Crystal record: W4Cr2CN (P-3m1)

W4Cr2CN was derived from Ti4Cr2CN (P-3m1; itself made from Ti2AlN by substitution) by replacing Ti by W.

Method
The geometry is from PBE (Quantum ESPRESSO, 50 Ry cutoff) under symmetry constraints. Values from the machine-learned potential PET-OMat-S follow a separate relaxation.

Computing times, on virtual CPUs of a shared server
Method | k-points | One run
PBE (Quantum ESPRESSO) | 15×15×3 | 2.5 min on 8 CPUs
TPSS (VASP) | 15×15×3 | not given
PET-OMat-S | n/a | under 1 s on 1 CPU
One run is the wall time to compute the 8-atom cell from scratch, at fixed geometry with those k-points, plus any analysis of its bands, orbitals and charges, which differs between methods.

A machine-learned potential finds that this structure, once disturbed, distorts and gains at least 77 meV per atom. The properties listed below are for a state without spin. Of similar compositions that were left so, about one in seven turned out to have a magnetic state that lies lower, so the missing moment may come from the set-up. The formation energy's elemental references include diamond-cubic C. The density of states is a broadened average over interpolated bands, and can be 20% or more from the value at the Fermi level itself.

Structure
The crystal is trigonal (P-3m1). Its primitive cell in POSCAR format:
W4Cr2CN
1.0
1.4876 -2.5766 0
1.4876 2.5766 0
0 0 13.2713
C N W Cr
1 1 4 2
Direct
0 0 0
0 0 0.5
0.6667 0.3333 0.0934
0.3333 0.6667 0.5957
0.3333 0.6667 0.9066
0.6667 0.3333 0.4043
0.6667 0.3333 0.7482
0.3333 0.6667 0.2518

Properties
Formation energy (eV/atom): PBE gives 0.249, PET-OMat-S gives 0.238
Volume per atom (Å³): PBE gives 12.72, PET-OMat-S gives 12.78
Density of states at E_F (states/eV per atom): PBE gives 0.70

It has no band gap in PBE, and the states at the Fermi level are mainly Cr d and W d.

Stability
At 0 K, PET-OMat-S finds it unstable, with imaginary vibration at the zone centre (down to 94i cm⁻¹). In PBE it is unstable against its elements, as long as it has no moment.